Trigonal YCuOS from first principles

This crystal was built from ScCuOS (R-3m) by replacing Sc by Y.

Structure relaxed by r2SCAN in our DFT code. Also run on that structure: G0W0@r2SCAN (VASP). Relaxed separately: PBEsol (our DFT code) and the machine-learned potential MACE-MPA-0.

Computing times, on virtual CPUs of a shared AMD EPYC server
Method | k-points | One run
r2SCAN (our DFT code) | 12×12×12 | 1.9 min on 1 CPU
r2SCAN (VASP) | 12×12×12 | not given
PBEsol (our DFT code) | 12×12×12 | 75 s on 1 CPU
r2SCAN (our DFT code, second run) | 12×12×12 | 71 s on 1 CPU
HSE06 (our DFT code) | 11×11×11 | 52 s on 16 CPUs
G0W0@r2SCAN (VASP) | 5×5×5 | not given
evGW0@r2SCAN (VASP) | 4×4×4 | not given
MACE-MPA-0 | n/a | under 1 s on 1 CPU
One run is the wall time to compute the 8-atom cell from scratch, at fixed geometry with those k-points, plus any analysis of its bands, orbitals and charges, which differs between methods.

The G0W0@r2SCAN gap is rough, as its basis and k-mesh aren't fully converged. The formation energy's elemental references include the S8 molecule.

Property | Method and value
Band gap (eV) | r2SCAN gives 2.02, G0W0@r2SCAN gives 2.46, PBEsol gives 1.70
Formation energy (eV/atom) | r2SCAN gives −2.279, PBEsol gives −2.114, MACE-MPA-0 gives −2.063
Volume per atom (Å³) | r2SCAN gives 15.38, PBEsol gives 14.95, MACE-MPA-0 gives 15.85
Bulk modulus (GPa) | PBEsol gives 125, MACE-MPA-0 gives 90
Harmonic-mean electron mass (m_e) | r2SCAN gives 0.985
Harmonic-mean hole mass (m_e) | r2SCAN gives 0.85, PBEsol gives 0.74
Shear modulus (GPa) | PBEsol gives 56, MACE-MPA-0 gives 42
Debye temperature from elasticity (K) | PBEsol gives 430, MACE-MPA-0 gives 372
Highest TO phonon at Γ (cm⁻¹) | PBEsol gives 462, MACE-MPA-0 gives 384

In r2SCAN the gap is indirect; the valence edge is mainly S p and Cu d; the conduction edge is mainly Y d. The self-consistent evGW0@r2SCAN in the program VASP gives a band gap of 2.55 eV.

At 0 K, PBEsol finds no imaginary vibration at the zone centre.

The crystal is trigonal, R-3m (No. 166, hexagonal axes), with a = 3.797 Å, c = 29.568 Å. Its sites are O 6c (0, 0, 0.3047); S 6c (0, 0, 0.1120); Y 6c (0, 0, 0.3818); Cu 6c (0, 0, 0.1926). Y has 4 O at 2.27 to 2.28 Å.